Relaxed structures: Sb6Se2Te7

In Sb6Se2Te7, one Sb atom in 12 (site 6 of 6) was replaced by Sn or Bi. All runs used one cell of 30 atoms, in which the atoms and the lattice relaxed.

Sb6Se2Te7 (P1), relaxed in rVV10:
30
Lattice="-0.0026 -8.6592 -0.0044 10.2071 -2.1617 0.0657 1.3166 2.1709 11.185" pbc="T T T"
Te 3.853 -6.495 0.756
Te 3.854 -2.165 0.759
Sb 8.447 -8.655 1.407
Sb 8.448 -4.326 1.409
Sb 2.258 -8.66 2.183
Sb 2.259 -4.33 2.185
Te 6.868 -6.488 2.861
Te 6.87 -2.159 2.864
Te 10.629 -8.654 3.787
Te 10.63 -4.325 3.789
Te 4.259 -4.326 4.497
Te 4.26 0.003 4.499
Sb 8.764 -6.49 5.27
Sb 8.765 -2.161 5.272
Sb 2.703 -6.491 5.98
Sb 2.704 -2.162 5.983
Te 7.235 -8.653 6.788
Te 7.237 -4.324 6.79
Te 11.019 -6.485 7.54
Te 11.021 -2.155 7.543
Te 4.638 -6.491 8.365
Te 4.639 -2.161 8.367
Sb 9.251 -4.323 9.109
Sb 9.253 0.007 9.111
Sb 3.036 -4.325 9.784
Sb 3.037 0.005 9.786
Se 7.889 -6.482 10.451
Se 7.89 -2.153 10.453
Se 11.52 -4.32 11.244
Se 11.521 0.009 11.246

Sb6Se2Te7 (P1), relaxed in HSE06+D3(BJ):
30
Lattice="-0.0003 -8.3087 0.0018 9.8898 -2.0769 0.061 1.2713 2.0749 10.7032" pbc="T T T"
Se 9.876 -6.232 0.066
Se 9.876 -2.078 0.065
Te 3.774 -6.232 0.713
Te 3.774 -2.078 0.712
Sb 8.198 -4.153 1.349
Sb 8.197 -8.307 1.35
Sb 2.208 -8.31 2.092
Sb 2.208 -4.156 2.091
Te 6.634 -6.231 2.752
Te 6.634 -2.077 2.751
Te 10.302 -8.309 3.617
Te 10.302 -4.154 3.616
Te 4.146 -4.156 4.303
Te 4.146 -0.001 4.302
Sb 8.507 -6.232 5.039
Sb 8.508 -2.078 5.038
Sb 2.605 -6.233 5.732
Sb 2.605 -2.079 5.731
Te 6.997 -8.309 6.509
Te 6.997 -4.155 6.508
Te 10.677 -6.233 7.219
Te 10.678 -2.078 7.218
Te 4.495 -6.234 8.009
Te 4.495 -2.079 8.008
Sb 8.954 -4.156 8.719
Sb 8.955 -0.002 8.718
Sb 2.918 -4.156 9.374
Sb 2.918 -0.002 9.373
Se 7.612 -6.233 9.999
Se 7.612 -2.078 9.998

Sn substituting for Sb (site 6 of 6) in Sb6Se2Te7 (P1), 1 in 12, relaxed in rVV10:
30
Lattice="-0.0168 -8.6072 -0.0024 10.253 -2.1322 0.0961 1.3597 2.1574 11.177" pbc="T T T"
Te 3.862 -6.442 0.729
Te 3.873 -2.176 0.731
Sb 8.477 -8.592 1.44
Sb 8.478 -4.279 1.439
Sb 2.297 -4.304 2.153
Sn 2.246 -0.002 2.176
Te 6.898 -6.436 2.908
Te 6.903 -2.126 2.906
Te 10.657 -8.575 3.83
Te 10.659 -4.298 3.825
Te 4.292 -4.306 4.475
Te 4.302 0.002 4.515
Sb 8.846 -6.436 5.298
Sb 8.826 -2.126 5.315
Sb 2.738 -6.468 5.967
Sb 2.75 -2.137 5.953
Te 7.277 -8.59 6.845
Te 7.282 -4.272 6.85
Te 11.069 -6.429 7.571
Te 11.09 -2.129 7.566
Te 4.677 -6.453 8.35
Te 4.68 -2.152 8.335
Sb 9.307 -4.277 9.128
Sb 9.333 0.031 9.13
Sb 3.09 -4.293 9.782
Sb 3.102 -0.003 9.782
Se 7.938 -6.417 10.5
Se 7.943 -2.12 10.499
Se 1.361 -2.146 11.174
Se 11.577 0.027 11.261

Sn substituting for Sb (site 6 of 6) in Sb6Se2Te7 (P1), 1 in 12, relaxed in HSE06+D3(BJ):
30
Lattice="-0.0082 -8.2678 0.0011 9.878 -2.0577 0.078 1.2917 2.0668 10.6824" pbc="T T T"
Se 9.865 -6.194 0.084
Te 3.78 -6.193 0.691
Te 3.788 -2.08 0.689
Sb 8.178 -8.262 1.371
Sb 8.171 -4.122 1.368
Sn 2.167 -8.269 2.076
Sb 2.25 -4.134 2.064
Te 6.608 -6.194 2.774
Te 6.607 -2.054 2.772
Te 10.273 -8.25 3.633
Te 10.272 -4.134 3.626
Te 4.176 -4.136 4.289
Te 4.179 0.002 4.307
Sb 8.518 -6.196 5.04
Sb 8.495 -2.057 5.054
Sb 2.641 -6.217 5.717
Sb 2.648 -2.051 5.705
Te 6.967 -8.26 6.527
Te 6.969 -4.124 6.529
Te 10.67 -6.19 7.225
Te 10.677 -2.056 7.223
Te 4.525 -6.202 7.988
Te 4.521 -2.071 7.978
Sb 8.937 -4.124 8.718
Sb 8.954 0.013 8.708
Sb 2.944 -4.131 9.358
Sb 2.958 -0.003 9.358
Se 7.59 -6.182 10.013
Se 7.593 -2.058 10.012
Se 11.14 0.009 10.757

Bi substituting for Sb (site 6 of 6) in Sb6Se2Te7 (P1), 1 in 12, relaxed in rVV10:
30
Lattice="-0.0031 -8.6782 -0.0052 10.2171 -2.1659 0.0707 1.3236 2.1767 11.2062" pbc="T T T"
Te 3.874 -6.464 0.717
Te 3.879 -2.214 0.723
Sb 8.447 -8.671 1.421
Sb 8.452 -4.336 1.417
Sb 2.304 -4.342 2.167
Bi 2.223 0.002 2.188
Te 6.865 -6.504 2.872
Te 6.88 -2.161 2.873
Te 10.63 -8.651 3.817
Te 10.618 -4.354 3.813
Te 4.272 -4.335 4.503
Te 4.285 0.004 4.566
Sb 8.725 -6.5 5.319
Sb 8.8 -2.169 5.274
Sb 2.716 -6.507 5.999
Sb 2.709 -2.164 5.993
Te 7.246 -8.682 6.825
Te 7.248 -4.321 6.815
Te 11.025 -6.498 7.555
Te 11.037 -2.157 7.557
Te 4.645 -6.499 8.389
Te 4.633 -2.171 8.367
Sb 9.287 -4.332 9.134
Sb 9.256 0.01 9.121
Sb 3.036 -4.326 9.793
Sb 3.049 -0.002 9.8
Se 7.91 -6.493 10.479
Se 7.922 -2.157 10.468
Se 11.533 -4.326 11.266
Se 11.536 0.008 11.272

Bi substituting for Sb (site 6 of 6) in Sb6Se2Te7 (P1), 1 in 12, relaxed in HSE06+D3(BJ):
30
Lattice="-0.0023 -8.3226 -0.0014 9.8997 -2.078 0.0625 1.2755 2.0828 10.7336" pbc="T T T"
Se 9.888 -6.236 0.065
Te 3.793 -6.198 0.669
Te 3.803 -2.124 0.676
Sb 8.203 -8.317 1.362
Sb 8.195 -4.161 1.357
Bi 2.169 -8.321 2.092
Sb 2.253 -4.164 2.072
Te 6.624 -6.243 2.76
Te 6.643 -2.074 2.759
Te 10.296 -8.289 3.647
Te 10.282 -4.188 3.64
Te 4.158 -4.158 4.314
Te 4.177 -0.001 4.375
Sb 8.538 -2.081 5.043
Sb 8.458 -6.236 5.088
Sb 2.605 -2.078 5.746
Sb 2.624 -6.243 5.754
Te 7 -8.332 6.545
Te 7.005 -4.143 6.538
Te 10.682 -6.239 7.229
Te 10.695 -2.074 7.234
Te 4.497 -6.234 8.038
Te 4.484 -2.085 8.016
Sb 8.991 -4.159 8.743
Sb 8.958 0.007 8.733
Sb 2.911 -4.151 9.389
Sb 2.931 -0.009 9.393
Se 7.634 -6.235 10.029
Se 7.644 -2.076 10.011
Se 11.15 0.002 10.795
